Monoclinic CsLiHfBr4Cl2 from first principles

This crystal was built from CsLiSnCl6 (P312) by replacing 66.7% of the Cl by Br in an ordered pattern, then replacing Sn by Hf.

r2SCAN: meta-GGA DFT (our DFT code), gave the structure
HSE06: hybrid DFT (our DFT code), at the r2SCAN geometry
PBEsol: plane-wave DFT (our DFT code), relaxed for itself

Computing times, on virtual CPUs of a shared AMD EPYC server
Method | k-points | One run
r2SCAN (our DFT code) | 5×5×4 | 2.3 min on 1 CPU
PBEsol (our DFT code) | 5×5×4 | 70 s on 1 CPU
rSCAN (GPAW) | 5×5×4 | not given
HSE03 (VASP) | 3×3×2 | not given
HSE06 (our DFT code) | 3×3×2 | 58 s on 1 CPU
One run is the wall time to compute the 9-atom cell from scratch, at fixed geometry with those k-points, plus any analysis of its bands, orbitals and charges, which differs between methods.

The formation energy's elemental references include the Br2 molecule.

data_CsLiHfBr4Cl2
_symmetry_space_group_name_H-M 'C2'
_symmetry_Int_Tables_number 5
_cell_length_a 6.719
_cell_length_b 11.957
_cell_length_c 8.04
_cell_angle_alpha 90
_cell_angle_beta 92.99
_cell_angle_gamma 90
loop_
_atom_site_label
_atom_site_fract_x
_atom_site_fract_y
_atom_site_fract_z
Li1 0 0.3259 0.5
Br1 0.1534 0.8106 0.3018
Br2 0.1155 0.5026 0.3055
Cl1 0.1814 0.1782 0.3381
Hf1 0 0.6637 0.5
Cs1 0 0.0274 0

Cs has 4 Br at 3.66 to 3.67 and 2 Cl at 3.43 Å; Li has 4 Br at 2.76 and 2 Cl at 2.54 Å; Hf has 4 Br at 2.62 and 2 Cl at 2.45 Å.

At 0 K, r2SCAN finds a vibration that is very soft or unstable.

Property | r2SCAN | HSE06 | PBEsol
Band gap (eV) | 3.99 | 4.78 | 3.54
Formation energy (eV/atom) | −1.996 | n/a | −1.794
Volume per atom (Å³) | 35.83 | n/a | 34.59
Bulk modulus (GPa) | n/a | n/a | 12
Long-wavelength refractive index | 1.66 | n/a | 1.73
Shear modulus (GPa) | n/a | n/a | 5

In r2SCAN the gap is direct; the valence edge is mainly Br p; the conduction edge is mainly Hf d.